Tetragonal MgCdZn2O4 from first principles

This crystal was built from MgZnO2 (P4/mmm; itself made from MgO by substitution) by replacing 50% of the Mg by Cd in an ordered pattern.

How was it computed?
PBEsol: plane-wave DFT (VASP), gave the structure
MACE-MPA-0: machine-learned potential, relaxed for itself
r2SCAN: meta-GGA DFT (GPAW), at the PBEsol geometry

Computing times, on virtual CPUs of a shared server
Method | k-points | One run
PBEsol (VASP) | 9×9×9 | not given
r2SCAN (GPAW) | 9×9×9 | 13 min on 8 CPUs
MACE-MPA-0 | n/a | under 1 s on 1 CPU
One run is the wall time to compute the 8-atom cell from scratch, at fixed geometry with those k-points, plus any analysis of its bands, orbitals and charges, which differs between methods.

A machine-learned potential finds that this structure, once disturbed, distorts and gains at least 11 meV per atom.

Where are the atoms?
data_MgCdZn2O4
_symmetry_space_group_name_H-M 'I4/mmm'
_symmetry_Int_Tables_number 139
_cell_length_a 4.405
_cell_length_b 4.405
_cell_length_c 8.743
_cell_angle_alpha 90
_cell_angle_beta 90
_cell_angle_gamma 90
loop_
_atom_site_label
_atom_site_fract_x
_atom_site_fract_y
_atom_site_fract_z
O1 0 0.5 0
O2 0 0 0.2324
Cd1 0 0 0.5
Mg1 0 0 0
Zn1 0 0.5 0.25

Mg has 6 O at 2.03 to 2.20 Å; Zn has 6 O at 2.19 to 2.21 Å; Cd has 6 O at 2.20 to 2.34 Å.

What does the calculation predict?
Property | PBEsol | MACE-MPA-0 | r2SCAN
Band gap (eV) | 0.00 | n/a | 0.58
Formation energy (eV/atom) | −1.598 | −1.651 | n/a
Volume per atom (Å³) | 10.60 | 11.01 | n/a
Bulk modulus (GPa) | 166 | 150 | n/a
Shear modulus (GPa) | 71 | 61 | n/a

It has no band gap in PBEsol.

What is known of its stability?
At 0 K, PBEsol finds no imaginary vibration at the zone centre, though MACE-MPA-0 finds it unstable, with imaginary vibration in a supercell of 64 atoms (down to 88i cm⁻¹).